Relaxed structures: NbW

Films of NbW were cut with (010) or (110) faces. Each has the bulk's composition, and bare surfaces. Indices refer to the conventional cell of the ordered crystal (Amm2). On the cubic axes of the simpler crystal in which Nb and W aren't told apart, (010) is of the type {100} and (110) is of the type {111}. The in-plane lattice was held at the bulk's, and all atoms relaxed.

NbW (Amm2), relaxed in r2SCAN:
{"group": "Amm2", "cell": {"a": 4.55, "b": 6.458, "c": 9.124}, "sites": [["Nb", "2a", 0, 0, 0.0005], ["Nb", "2b", 0.5, 0, 0.7489], ["Nb", "4e", 0.5, 0.2476, 0.5002], ["W", "2a", 0, 0, 0.4996], ["W", "2b", 0.5, 0, 0.251], ["W", "4d", 0, 0.2474, 0.2498]]}

NbW (Amm2), relaxed in PBEsol:
{"group": "Amm2", "cell": {"a": 4.521, "b": 6.412, "c": 9.066}, "sites": [["Nb", "2a", 0, 0, 0.0005], ["Nb", "2b", 0.5, 0, 0.7488], ["Nb", "4e", 0.5, 0.248, 0.5002], ["W", "2a", 0, 0, 0.4995], ["W", "2b", 0.5, 0, 0.2511], ["W", "4d", 0, 0.2478, 0.2498]]}

The (010) surface of NbW (Amm2), 11.2 Å film, relaxed in r2SCAN:
28
Lattice="9.1241 0 0 0 4.55 0 0 0 22.6181" pbc="T T F"
Nb 4.402 0 6.485
Nb 7.032 2.275 6.453
W 8.824 0 6.623
W 2.505 2.275 6.676
Nb 0.01 2.275 8.026
W 2.295 0 8.053
W 6.802 0 8.092
Nb 4.604 2.275 8.083
W 4.546 0 9.707
Nb 9.109 0 9.694
Nb 2.311 2.275 9.706
W 6.859 2.275 9.691
W 2.282 0 11.335
W 6.844 0 11.283
Nb 0.009 2.275 11.321
Nb 4.571 2.275 11.297
Nb 4.547 0 12.924
W 9.108 0 12.911
W 2.297 2.275 12.927
Nb 6.873 2.275 12.913
W 2.24 0 14.527
Nb 0.041 2.275 14.535
W 6.857 0 14.565
Nb 4.572 2.275 14.592
W 7.067 2.275 15.942
W 4.262 0 15.996
Nb 8.964 0 16.133
Nb 2.47 2.275 16.165

The (010) surface of NbW (Amm2), 11.2 Å film, relaxed in PBEsol:
28
Lattice="9.0656 0 0 0 4.5211 0 0 0 22.6181" pbc="T T F"
Nb 4.393 0 6.521
Nb 6.976 2.261 6.488
W 8.785 0 6.654
W 2.473 2.261 6.703
W 2.273 0 8.073
W 6.757 0 8.112
Nb 0.015 2.261 8.051
Nb 4.572 2.261 8.104
W 4.517 0 9.715
Nb 9.05 0 9.705
Nb 2.295 2.261 9.717
W 6.814 2.261 9.701
W 2.267 0 11.332
W 6.8 0 11.287
Nb 0.007 2.261 11.319
Nb 4.54 2.261 11.3
Nb 4.517 0 12.913
W 9.05 0 12.903
W 2.281 2.261 12.917
Nb 6.828 2.261 12.901
W 2.224 0 14.506
W 6.805 0 14.546
Nb 0.039 2.261 14.514
Nb 4.548 2.261 14.567
W 7.006 2.261 15.915
W 4.252 0 15.964
Nb 8.926 0 16.097
Nb 2.443 2.261 16.13

The (110) surface of NbW (Amm2), 8.3 Å film, relaxed in r2SCAN:
36
Lattice="9.1241 0 0 0 7.8995 0 0 0 20.3893" pbc="T T F"
Nb 4.512 2.825 6.629
Nb 2.339 6.551 6.686
W 0.041 2.706 6.798
W 6.796 6.476 6.832
Nb 0.02 0.055 7.409
Nb 4.543 7.898 7.421
W 2.298 3.943 7.522
W 6.825 3.985 7.521
Nb 6.842 1.313 8.2
Nb 0.007 5.303 8.209
W 2.279 1.319 8.29
W 4.558 5.296 8.29
Nb 4.56 2.649 9.283
Nb 9.123 2.622 9.305
W 2.281 6.628 9.279
W 6.848 6.595 9.304
W 0.001 0.016 10.195
Nb 4.559 0.016 10.195
Nb 2.29 3.965 10.195
W 6.833 3.965 10.195
W 2.281 1.303 11.111
W 6.848 1.336 11.086
Nb 4.56 5.282 11.107
Nb 9.123 5.309 11.085
W 4.558 2.635 12.1
W 2.279 6.612 12.1
Nb 0.007 2.628 12.181
Nb 6.842 6.618 12.19
W 6.825 3.946 12.868
W 2.298 3.988 12.867
Nb 4.543 0.033 12.968
Nb 0.02 7.876 12.98
W 6.796 1.455 13.557
W 0.041 5.225 13.591
Nb 2.339 1.38 13.703
Nb 4.512 5.106 13.76

The (110) surface of NbW (Amm2), 8.3 Å film, relaxed in PBEsol:
36
Lattice="9.0656 0 0 0 7.8461 0 0 0 20.3893" pbc="T T F"
Nb 4.485 2.777 6.666
Nb 2.318 6.518 6.712
W 0.036 2.68 6.821
W 6.76 6.45 6.848
Nb 0.019 0.052 7.432
Nb 4.515 7.842 7.44
W 2.281 3.919 7.53
W 6.783 3.958 7.528
Nb 6.799 1.31 8.218
Nb 0.006 5.265 8.227
W 2.265 1.314 8.299
W 4.529 5.256 8.301
Nb 4.53 2.629 9.294
Nb 9.064 2.608 9.32
W 2.268 6.581 9.293
W 6.803 6.554 9.318
W 0.003 0.016 10.195
Nb 4.529 0.016 10.195
Nb 2.277 3.939 10.195
W 6.788 3.939 10.195
W 2.268 1.297 11.096
W 6.803 1.324 11.071
Nb 4.53 5.248 11.095
Nb 9.064 5.269 11.069
W 4.529 2.621 12.089
W 2.265 6.564 12.09
Nb 0.006 2.612 12.162
Nb 6.799 6.568 12.172
Nb 4.515 0.036 12.949
W 6.783 3.919 12.861
W 2.281 3.958 12.86
Nb 0.019 7.825 12.957
W 6.76 1.427 13.541
W 0.036 5.198 13.569
Nb 2.318 1.36 13.678
Nb 4.485 5.1 13.723
